Relaxed structures: ZrAgCu

In ZrAgCu, every Zr atom was replaced by Ti or Hf. Each began in the structure of ZrAgCu, and the atoms and the lattice relaxed within its symmetry.

ZrAgCu (I4mm), relaxed in BEEF-vdW (VASP):
{"group": "I4mm", "cell": {"a": 3.436, "c": 9.041}, "sites": [["Ag", "2a", 0, 0, 0.3157], ["Cu", "2a", 0, 0, 0.6649], ["Zr", "2a", 0, 0, 0.0006]]}

ZrAgCu (I4mm), relaxed in HSE06 (our DFT code):
{"group": "I4mm", "cell": {"a": 3.427, "c": 8.813}, "sites": [["Ag", "2a", 0, 0, 0.3164], ["Cu", "2a", 0, 0, 0.6653], ["Zr", "2a", 0, 0, 0.9995]]}

ZrAgCu (I4mm), relaxed in WC (SIESTA):
{"group": "I4mm", "cell": {"a": 3.357, "c": 8.813}, "sites": [["Ag", "2a", 0, 0, 0.3153], ["Cu", "2a", 0, 0, 0.6659], ["Zr", "2a", 0, 0, 0]]}

TiAgCu (I4mm), spin-polarized, relaxed in PBEsol (our DFT code):
{"group": "I4mm", "cell": {"a": 3.243, "c": 8.388}, "sites": [["Ag", "2a", 0, 0, 0.3214], ["Cu", "2a", 0, 0, 0.6582], ["Ti", "2a", 0, 0, 0.0016]]}

TiAgCu (I4mm), spin-polarized, relaxed in AM05 (VASP):
{"group": "I4mm", "cell": {"a": 3.24, "c": 8.387}, "sites": [["Ag", "2a", 0, 0, 0.3211], ["Cu", "2a", 0, 0, 0.6589], ["Ti", "2a", 0, 0, 0.0012]]}

TiAgCu (I4mm), spin-polarized, relaxed in BEEF-vdW (VASP):
{"group": "I4mm", "cell": {"a": 3.296, "c": 8.714}, "sites": [["Ag", "2a", 0, 0, 0.3217], ["Cu", "2a", 0, 0, 0.6565], ["Ti", "2a", 0, 0, 0.003]]}

TiAgCu (I4mm), spin-polarized, relaxed in HSE06 (our DFT code):
{"group": "I4mm", "cell": {"a": 3.265, "c": 8.609}, "sites": [["Ag", "2a", 0, 0, 0.321], ["Cu", "2a", 0, 0, 0.6588], ["Ti", "2a", 0, 0, 0.0014]]}

TiAgCu (I4mm), spin-polarized, relaxed in WC (SIESTA):
{"group": "I4mm", "cell": {"a": 3.224, "c": 8.47}, "sites": [["Ag", "2a", 0, 0, 0.3215], ["Cu", "2a", 0, 0, 0.6576], ["Ti", "2a", 0, 0, 0.002]]}

HfAgCu (I4mm), relaxed in HSE06 (our DFT code):
{"group": "I4mm", "cell": {"a": 3.403, "c": 8.775}, "sites": [["Ag", "2a", 0, 0, 0.3168], ["Cu", "2a", 0, 0, 0.6645], ["Hf", "2a", 0, 0, 0.9998]]}

HfAgCu (I4mm), relaxed in WC (SIESTA):
{"group": "I4mm", "cell": {"a": 3.332, "c": 8.745}, "sites": [["Ag", "2a", 0, 0, 0.3164], ["Cu", "2a", 0, 0, 0.6642], ["Hf", "2a", 0, 0, 0.0006]]}

TiAgCu (I4mm), held on the lattice of ZrAgCu, spin-polarized, relaxed in r2SCAN (our DFT code):
{"group": "I4mm", "cell": {"a": 3.398, "c": 8.87}, "sites": [["Ag", "2a", 0, 0, 0.321], ["Cu", "2a", 0, 0, 0.6571], ["Ti", "2a", 0, 0, 0.003]]}

TiAgCu (I4mm), held on the lattice of ZrAgCu, spin-polarized, relaxed in PBEsol (our DFT code):
{"group": "I4mm", "cell": {"a": 3.371, "c": 8.784}, "sites": [["Ag", "2a", 0, 0, 0.3214], ["Cu", "2a", 0, 0, 0.6567], ["Ti", "2a", 0, 0, 0.0031]]}

TiAgCu (I4mm), held on the lattice of ZrAgCu, spin-polarized, relaxed in AM05 (VASP):
{"group": "I4mm", "cell": {"a": 3.367, "c": 8.805}, "sites": [["Ag", "2a", 0, 0, 0.3212], ["Cu", "2a", 0, 0, 0.6571], ["Ti", "2a", 0, 0, 0.0029]]}

TiAgCu (I4mm), held on the lattice of ZrAgCu, spin-polarized, relaxed in BEEF-vdW (VASP):
{"group": "I4mm", "cell": {"a": 3.436, "c": 9.042}, "sites": [["Ag", "2a", 0, 0, 0.3222], ["Cu", "2a", 0, 0, 0.6549], ["Ti", "2a", 0, 0, 0.0041]]}

TiAgCu (I4mm), held on the lattice of ZrAgCu, spin-polarized, relaxed in HSE06 (our DFT code):
{"group": "I4mm", "cell": {"a": 3.427, "c": 8.813}, "sites": [["Ag", "2a", 0, 0, 0.3222], ["Cu", "2a", 0, 0, 0.6586], ["Ti", "2a", 0, 0, 0.0004]]}

TiAgCu (I4mm), held on the lattice of ZrAgCu, spin-polarized, relaxed in WC (SIESTA):
{"group": "I4mm", "cell": {"a": 3.357, "c": 8.814}, "sites": [["Ag", "2a", 0, 0, 0.3214], ["Cu", "2a", 0, 0, 0.6573], ["Ti", "2a", 0, 0, 0.0026]]}
